Computed properties of NbTa3P4 (Pm)

This crystal was modelled from NbW3P4 (Pm; itself made from WP by substitution) by replacing W by Ta.

How was it computed?
Quantum ESPRESSO relaxed the cell in PBE, with GBRV 1.5 ultrasoft PBE pseudopotentials, cutoffs of 50 Ry for the orbitals and 400 Ry for the density, and Gaussian smearing of 0.1 eV. A copy was also relaxed with the machine-learned potential PET-MAD-S 1.6.

Computing times, on virtual CPUs of a shared server
Method | k-points | One run
PBE (Quantum ESPRESSO) | 7×12×6 | 4.4 min on 8 CPUs
rSCAN (GPAW) | 7×12×6 | not given
PET-MAD-S 1.6 | n/a | under 1 s on 1 CPU
One run is the wall time to compute the 8-atom cell from scratch, at fixed geometry with those k-points, plus any analysis of its bands, orbitals and charges, which differs between methods.

The density of states is a broadened average over interpolated bands, and can be 20% or more from the value at the Fermi level itself. The formation energy's elemental references include orthorhombic P.

Where are the atoms?
Monoclinic, Pm (No. 6), with a = 6.042 Å, b = 3.357 Å, c = 6.413 Å, β = 90.0°
P 1b (0.298, 1/2, 0.429), 1a (0.702, 0, 0.569), 1b (0.799, 1/2, 0.071), 1a (0.201, 0, 0.930)
Nb 1b (0.495, 1/2, 0.807)
Ta 1b (0.995, 1/2, 0.694), 1a (0.505, 0, 0.194), 1a (0.005, 0, 0.306)

What does the calculation predict?
Method | Formation energy (eV/atom) | Volume per atom (Å³) | Bulk modulus (GPa) | Density of states at E_F (states/eV per atom)
PBE | −0.840 | 16.26 | n/a | 0.39
PET-MAD-S 1.6 | −0.921 | 16.04 | 145 | n/a

It has no band gap in PBE, and the states at the Fermi level are mainly Ta d and Nb d.

What is known of its stability?
At 0 K, PET-MAD-S 1.6 finds no imaginary vibration in a supercell of 16 atoms.